Relaxed structures: Ga4Sb3As

Biaxial strain was applied to Ga4Sb3As in the (001) plane. Positive strain is tensile. Indices refer to the conventional cell of the ordered crystal (Cm). On the hexagonal axes of the simpler crystal in which Sb and As aren't told apart, (001) is of the type {10-11}. The atoms and the rest of the lattice relaxed, so that the only stress is the imposed one.

Ga4Sb3As (Cm), -1% biaxial strain in the (001) plane, relaxed in PBE (VASP):
{"group": "Cm", "cell": {"a": 15.838, "b": 4.266, "c": 7.458, "beta": 117.15}, "sites": [["As", "2a", 0.3128, 0, 0.6487], ["Ga", "2a", 0.0004, 0, 0.3324], ["Ga", "2a", 0.2505, 0, 0.9055], ["Ga", "2a", 0.2568, 0.5, 0.4357], ["Ga", "2a", 0.4923, 0, 0.8288], ["Sb", "2a", 0.06, 0, 0.7255], ["Sb", "2a", 0.0663, 0.5, 0.231], ["Sb", "2a", 0.3128, 0.5, 0.1443]]}

Ga4Sb3As (Cm), +1% biaxial strain in the (001) plane, relaxed in PBE (VASP):
{"group": "Cm", "cell": {"a": 15.968, "b": 4.352, "c": 7.423, "beta": 116.87}, "sites": [["As", "2a", 0.3128, 0, 0.9787], ["Ga", "2a", 0.0005, 0, 0.6693], ["Ga", "2a", 0.2507, 0, 0.597], ["Ga", "2a", 0.2564, 0.5, 0.0793], ["Ga", "2a", 0.4922, 0, 0.1571], ["Sb", "2a", 0.0603, 0, 0.3902], ["Sb", "2a", 0.066, 0.5, 0.8969], ["Sb", "2a", 0.3132, 0.5, 0.4834]]}

Ga4Sb3As (Cm), +2% biaxial strain in the (001) plane, relaxed in PBE (VASP):
{"group": "Cm", "cell": {"a": 15.928, "b": 4.395, "c": 7.404, "beta": 115.99}, "sites": [["As", "2a", 0.1873, 0.5, 0.0204], ["Ga", "2a", 0.0079, 0.5, 0.8422], ["Ga", "2a", 0.2438, 0, 0.9202], ["Ga", "2a", 0.2492, 0.5, 0.4025], ["Ga", "2a", 0.4994, 0.5, 0.33], ["Sb", "2a", 0.1867, 0, 0.5155], ["Sb", "2a", 0.4341, 0, 0.1053], ["Sb", "2a", 0.4396, 0.5, 0.6118]]}

Ga4Sb3As (Cm), +2% biaxial strain in the (001) plane, other dimensions held, relaxed in PBE (VASP):
{"group": "Cm", "cell": {"a": 16.114, "b": 4.395, "c": 7.473, "beta": 116.75}, "sites": [["As", "2a", 0.1871, 0.5, 0.0211], ["Ga", "2a", 0.0077, 0.5, 0.8425], ["Ga", "2a", 0.2438, 0, 0.921], ["Ga", "2a", 0.2491, 0.5, 0.403], ["Ga", "2a", 0.4995, 0.5, 0.3307], ["Sb", "2a", 0.1867, 0, 0.5163], ["Sb", "2a", 0.4343, 0, 0.1037], ["Sb", "2a", 0.4397, 0.5, 0.6097]]}
